Relaxed structures: MgCdZn3S5

In MgCdZn3S5, every Cd atom was replaced by Hg or Pb. Each began in the structure of MgCdZn3S5, and the atoms and the lattice relaxed within its symmetry.

MgCdZn3S5 (R3m), relaxed in LDA (VASP):
{"group": "R3m", "cell": {"a": 3.845, "c": 47.593}, "sites": [["Cd", "3a", 0, 0, 0.7315], ["Mg", "3a", 0, 0, 0.5342], ["S", "3a", 0, 0, 0.0867], ["S", "3a", 0, 0, 0.2193], ["S", "3a", 0, 0, 0.4832], ["S", "3a", 0, 0, 0.6793], ["S", "3a", 0, 0, 0.9493], ["Zn", "3a", 0, 0, 0.1347], ["Zn", "3a", 0, 0, 0.2675], ["Zn", "3a", 0, 0, 0.9976]]}

MgCdZn3S5 (R3m), relaxed in PW91 (SIESTA):
{"group": "R3m", "cell": {"a": 3.967, "c": 48.863}, "sites": [["Cd", "3a", 0, 0, 0.7319], ["Mg", "3a", 0, 0, 0.5344], ["S", "3a", 0, 0, 0.0864], ["S", "3a", 0, 0, 0.2188], ["S", "3a", 0, 0, 0.4835], ["S", "3a", 0, 0, 0.6795], ["S", "3a", 0, 0, 0.9491], ["Zn", "3a", 0, 0, 0.1347], ["Zn", "3a", 0, 0, 0.2674], ["Zn", "3a", 0, 0, 0.9976]]}

MgHgZn3S5 (R3m), relaxed in LDA (VASP):
{"group": "R3m", "cell": {"a": 3.85, "c": 47.76}, "sites": [["Hg", "3a", 0, 0, 0.2692], ["Mg", "3a", 0, 0, 0.4656], ["S", "3a", 0, 0, 0.0508], ["S", "3a", 0, 0, 0.3212], ["S", "3a", 0, 0, 0.5164], ["S", "3a", 0, 0, 0.7806], ["S", "3a", 0, 0, 0.9126], ["Zn", "3a", 0, 0, 0.0027], ["Zn", "3a", 0, 0, 0.7326], ["Zn", "3a", 0, 0, 0.8649]]}

MgHgZn3S5 (R3m), relaxed in PW91 (SIESTA):
{"group": "R3m", "cell": {"a": 3.971, "c": 49.057}, "sites": [["Hg", "3a", 0, 0, 0.7313], ["Mg", "3a", 0, 0, 0.5345], ["S", "3a", 0, 0, 0.0871], ["S", "3a", 0, 0, 0.2189], ["S", "3a", 0, 0, 0.4839], ["S", "3a", 0, 0, 0.6791], ["S", "3a", 0, 0, 0.9489], ["Zn", "3a", 0, 0, 0.1352], ["Zn", "3a", 0, 0, 0.2673], ["Zn", "3a", 0, 0, 0.9972]]}

MgPbZn3S5 (R3m), unstable to distortion according to a learned potential, relaxed in PW91 (SIESTA):
{"group": "R3m", "cell": {"a": 3.973, "c": 51.957}, "sites": [["Mg", "3a", 0, 0, 0.5363], ["Pb", "3a", 0, 0, 0.7314], ["S", "3a", 0, 0, 0.0946], ["S", "3a", 0, 0, 0.2186], ["S", "3a", 0, 0, 0.4877], ["S", "3a", 0, 0, 0.6721], ["S", "3a", 0, 0, 0.9451], ["Zn", "3a", 0, 0, 0.141], ["Zn", "3a", 0, 0, 0.2652], ["Zn", "3a", 0, 0, 0.9912]]}

MgPbZn3S5 (R3m), held on the lattice of MgCdZn3S5, relaxed in LDA (VASP):
{"group": "R3m", "cell": {"a": 3.845, "c": 47.594}, "sites": [["Mg", "3a", 0, 0, 0.4632], ["Pb", "3a", 0, 0, 0.2692], ["S", "3a", 0, 0, 0.0556], ["S", "3a", 0, 0, 0.3293], ["S", "3a", 0, 0, 0.513], ["S", "3a", 0, 0, 0.7819], ["S", "3a", 0, 0, 0.905], ["Zn", "3a", 0, 0, 0.0079], ["Zn", "3a", 0, 0, 0.7341], ["Zn", "3a", 0, 0, 0.8574]]}

MgPbZn3S5 (R3m), held on the lattice of MgCdZn3S5, relaxed in PW91 (SIESTA):
{"group": "R3m", "cell": {"a": 3.967, "c": 48.864}, "sites": [["Mg", "3a", 0, 0, 0.537], ["Pb", "3a", 0, 0, 0.7312], ["S", "3a", 0, 0, 0.0948], ["S", "3a", 0, 0, 0.2176], ["S", "3a", 0, 0, 0.4874], ["S", "3a", 0, 0, 0.6712], ["S", "3a", 0, 0, 0.9441], ["Zn", "3a", 0, 0, 0.1426], ["Zn", "3a", 0, 0, 0.2656], ["Zn", "3a", 0, 0, 0.9918]]}
